Monoclinic Hf2S3Te from first principles

The starting structure is that of HfS2 (P-3m1), with 1/4 of the S replaced by Te in one ordered arrangement.

Method
HSE06+D3: hybrid DFT (VASP), gave the structure
r2SCAN+D3(BJ): meta-GGA DFT (our DFT code), relaxed for itself
HISS+SOC: hybrid DFT (our DFT code), at the HSE06+D3 geometry
r2SCAN-L: meta-GGA DFT (VASP), at the HSE06+D3 geometry

Computing times, on virtual CPUs of a shared AMD EPYC server
Method | k-points | One run
HSE06+D3 (VASP) | 3×2×3 | not given
r2SCAN+D3(BJ) (our DFT code) | 8×5×8 | 2.3 min on 2 CPUs
r2SCAN-L (VASP) | 8×5×8 | not given
r2SCAN (our DFT code) | 8×5×8 | 92 s on 2 CPUs
HISS+SOC (our DFT code) | 5×3×5 | 3.6 min on 16 CPUs
One run is the wall time to compute the 12-atom cell from scratch, at fixed geometry with those k-points, plus any analysis of its bands, orbitals and charges, which differs between methods. Semilocal runs correct the energies, forces and stresses of HSE06+D3 (VASP) for a coarse k-mesh, and a single run's time leaves them out.

The formation energy's elemental references include the S8 molecule. HSE06+D3 (VASP): In tests on layered crystals, this functional mostly had a layer's own lattice within 1%, but put the layers 2 to 3% too far apart. HISS is a doubly range-separated hybrid on PBE, with exact exchange only at middle range. r2SCAN-L is an orbital-free form of r2SCAN, which takes the density's Laplacian in place of the kinetic energy density. r2SCAN-L typically makes a semiconductor's gap 0.8 eV too narrow. The HSE06+D3 k-mesh is coarse, which can put its gap about 0.1 eV off.

Structure
data_Hf2S3Te
_symmetry_space_group_name_H-M 'C2/m'
_symmetry_Int_Tables_number 12
_cell_length_a 25.725
_cell_length_b 3.704
_cell_length_c 6.376
_cell_angle_alpha 90
_cell_angle_beta 101.56
_cell_angle_gamma 90
loop_
_atom_site_label
_atom_site_fract_x
_atom_site_fract_y
_atom_site_fract_z
S1 0.4226 0 0.2249
S2 0.3134 0 0.4708
S3 0.1876 0 0.038
Te1 0.0574 0 0.2631
Hf1 0.1331 0 0.6613
Hf2 0.6328 0 0.1501

Properties
Method | Band gap (eV) | Formation energy (eV/atom) | Volume per atom (Å³)
HSE06+D3 | 0.50 | n/a | 24.80
r2SCAN+D3(BJ) | 0.19 | −1.655 | 24.58
HISS+SOC | 0.66 | n/a | n/a
r2SCAN-L | 0.21 | n/a | n/a